PbLa2SnO6 (R3)

PbLa2SnO6 was built from PbBi2SnO6 (R3; itself made from BiFeO3 by substitution) by replacing Bi by La.

Method
LDA: plane-wave DFT (VASP), gave the structure
SevenNet-l3i5: machine-learned potential, relaxed for itself
rSCAN: meta-GGA DFT (VASP), at the LDA geometry

Computing times, on virtual CPUs of a shared server
Method | k-points | One run
LDA (VASP) | 7×7×7 | 4.7 min on 2 CPUs
rSCAN (VASP) | 7×7×7 | 6.7 min on 4 CPUs
SevenNet-l3i5 | n/a | under 1 s on 1 CPU
One run is the wall time to compute the 10-atom cell from scratch, at fixed geometry with those k-points, plus any analysis of its bands, orbitals and charges, which differs between methods.

Spin-orbit coupling is left out of the properties listed below, though the crystal holds Pb. In LDA, the conduction edge lies off the points of symmetry and was only roughly located, which at times puts the electron mass 10% or more off. In LDA, the valence edge lies off the points of symmetry and was only roughly located, which at times puts the hole mass 10% or more off.

Properties
Property | LDA | SevenNet-l3i5 | rSCAN
Band gap (eV) | 2.55 | n/a | 2.99
Formation energy (eV/atom) | −2.721 | −2.395 | n/a
Volume per atom (Å³) | 15.53 | 16.85 | n/a
Bulk modulus (GPa) | n/a | 93 | n/a
Harmonic-mean electron mass (m_e) | 1.679 | n/a | 1.657
Harmonic-mean hole mass (m_e) | 2.00 | n/a | 2.03

In LDA the gap is indirect; the valence edge is mainly O p and Pb s. The hybrid PBE0@PBE in the program GPAW has no result, as it didn't converge within the allowed steps.

Stability
At 0 K, local-orbital PBE in the program SIESTA finds no imaginary vibration at the zone centre.

Structure
data_PbLa2SnO6
_symmetry_space_group_name_H-M 'R3'
_symmetry_Int_Tables_number 146
_cell_length_a 5.97
_cell_length_b 5.97
_cell_length_c 15.099
_cell_angle_alpha 90
_cell_angle_beta 90
_cell_angle_gamma 120
loop_
_atom_site_label
_atom_site_fract_x
_atom_site_fract_y
_atom_site_fract_z
O1 0.3226 0.2852 0.2208
O2 0.0671 0.3999 0.0433
Sn1 0 0 0.2844
Pb1 0 0 0.7691
La1 0 0 0.5029
La2 0 0 0.9973

La has 6 O at 2.32 to 2.54 Å; Sn has 6 O at 2.06 to 2.11 Å; Pb has 6 O at 2.39 to 2.63 Å.